Relaxed structures: CoPdNi2

In CoPdNi2, every Co atom was replaced by Mn or Pt. Each began in the structure of CoPdNi2, and the atoms and the lattice relaxed within its symmetry.

PtPdNi2 (I4/mmm), held on the lattice of CoPdNi2, spin-polarized, relaxed in PBE (VASP):
{"group": "I4/mmm", "cell": {"a": 3.649, "c": 7.279}, "sites": [["Ni", "4d", 0, 0.5, 0.25], ["Pd", "2b", 0, 0, 0.5], ["Pt", "2a", 0, 0, 0]]}
